Relaxed structures: ZrTiSe4

In ZrTiSe4, every Ti atom was replaced by V, Cr or Hf. Each began in the structure of ZrTiSe4, and the atoms and the lattice relaxed within its symmetry.

ZrTiSe4 (P2/m), relaxed in r2SCAN+rVV10 (VASP):
{"group": "P2/m", "cell": {"a": 6.122, "b": 3.679, "c": 6.375, "beta": 90.04}, "sites": [["Se", "2m", 0.2478, 0, 0.3454], ["Se", "2n", 0.2562, 0.5, 0.8214], ["Ti", "1f", 0, 0.5, 0.5], ["Zr", "1a", 0, 0, 0]]}

ZrTiSe4 (P2/m), relaxed in rev-vdW-DF2 (VASP):
{"group": "P2/m", "cell": {"a": 6.049, "b": 3.647, "c": 6.322, "beta": 90.09}, "sites": [["Se", "2m", 0.2553, 0, 0.3455], ["Se", "2n", 0.2644, 0.5, 0.8215], ["Ti", "1f", 0, 0.5, 0.5], ["Zr", "1a", 0, 0, 0]]}

ZrVSe4 (P2/m), spin-polarized, relaxed in rev-vdW-DF2 (VASP):
{"group": "P2/m", "cell": {"a": 6.018, "b": 3.574, "c": 6.202, "beta": 90.01}, "sites": [["Se", "2m", 0.2559, 0, 0.3506], ["Se", "2n", 0.27, 0.5, 0.8189], ["V", "1f", 0, 0.5, 0.5], ["Zr", "1a", 0, 0, 0]]}

ZrCrSe4 (P2/m), spin-polarized, relaxed in rev-vdW-DF2 (VASP):
{"group": "P2/m", "cell": {"a": 5.967, "b": 3.643, "c": 6.147, "beta": 90.17}, "sites": [["Cr", "1f", 0, 0.5, 0.5], ["Se", "2m", 0.2518, 0, 0.6451], ["Se", "2n", 0.2702, 0.5, 0.1803], ["Zr", "1a", 0, 0, 0]]}

HfZrSe4 (P2/m), relaxed in r2SCAN+rVV10 (VASP):
{"group": "P2/m", "cell": {"a": 6.203, "b": 3.77, "c": 6.531, "beta": 90.01}, "sites": [["Hf", "1f", 0, 0.5, 0.5], ["Se", "2m", 0.2512, 0, 0.3364], ["Se", "2n", 0.2527, 0.5, 0.8303], ["Zr", "1a", 0, 0, 0]]}

HfZrSe4 (P2/m), relaxed in rev-vdW-DF2 (VASP):
{"group": "P2/m", "cell": {"a": 6.157, "b": 3.75, "c": 6.494, "beta": 90.01}, "sites": [["Hf", "1f", 0, 0.5, 0.5], ["Se", "2m", 0.2574, 0, 0.6641], ["Se", "2n", 0.2587, 0.5, 0.1693], ["Zr", "1a", 0, 0, 0]]}

HfZrSe4 (P2/m), held on the lattice of ZrTiSe4, relaxed in r2SCAN+rVV10 (VASP):
{"group": "P2/m", "cell": {"a": 6.121, "b": 3.68, "c": 6.374, "beta": 90.03}, "sites": [["Hf", "1f", 0, 0.5, 0.5], ["Se", "2m", 0.2599, 0, 0.3363], ["Se", "2n", 0.2616, 0.5, 0.8306], ["Zr", "1a", 0, 0, 0]]}

HfZrSe4 (P2/m), held on the lattice of ZrTiSe4, relaxed in rev-vdW-DF2 (VASP):
{"group": "P2/m", "cell": {"a": 6.049, "b": 3.647, "c": 6.322, "beta": 90.09}, "sites": [["Hf", "1f", 0, 0.5, 0.5], ["Se", "2m", 0.2681, 0, 0.336], ["Se", "2n", 0.2697, 0.5, 0.8311], ["Zr", "1a", 0, 0, 0]]}
